Crystal record: Al6Sb2PAs3 (P31m)

Al6Sb2PAs3 was derived from Al2PAs (P3m1; itself made from AlP by substitution) by replacing 66.7% of the P by Sb in an ordered pattern.

VASP relaxed the cell in PBEsol, with PBE PAW potentials (Al, P, As, Sb), a 370 eV cutoff, Gaussian smearing of 0.02 eV. A copy was also relaxed with the machine-learned potential PET-MAD-S 1.6.

Computing times, on virtual CPUs of a shared server
Method | k-points | One run
PBEsol (VASP) | 4×4×4 | 58 s on 1 CPU
PET-MAD-S 1.6 | n/a | under 1 s on 1 CPU
One run is the wall time to compute the 12-atom cell from scratch, at fixed geometry with those k-points, plus any analysis of its bands, orbitals and charges, which differs between methods.

The formation energy's elemental references include orthorhombic P.

Property | PBEsol | PET-MAD-S 1.6
Band gap (eV) | 1.02 | n/a
Formation energy (eV/atom) | −0.323 | −0.477
Volume per atom (Å³) | 24.42 | 24.57
Bulk modulus (GPa) | 67 | 63

In PBEsol the gap is direct in this ordered cell; the valence edge is mainly Sb p, As p and P p; the conduction edge is mainly Al s and As s.

At 0 K, PBEsol finds no imaginary vibration at the zone centre. Its PBEsol energy of mixing from Al2PAs and Al2SbAs in the P3m1 structure is −6 meV/atom.

data_Al6Sb2PAs3
_symmetry_space_group_name_H-M 'P31m'
_symmetry_Int_Tables_number 157
_cell_length_a 7.089
_cell_length_b 7.089
_cell_length_c 6.732
_cell_angle_alpha 90
_cell_angle_beta 90
_cell_angle_gamma 120
loop_
_atom_site_label
_atom_site_fract_x
_atom_site_fract_y
_atom_site_fract_z
Al1 0.3333 0.6667 0.0212
Al2 0 0 0.9831
Al3 0 0.6939 0.4909
Sb1 0.3333 0.6667 0.6268
P1 0 0 0.626
As1 0 0.6752 0.124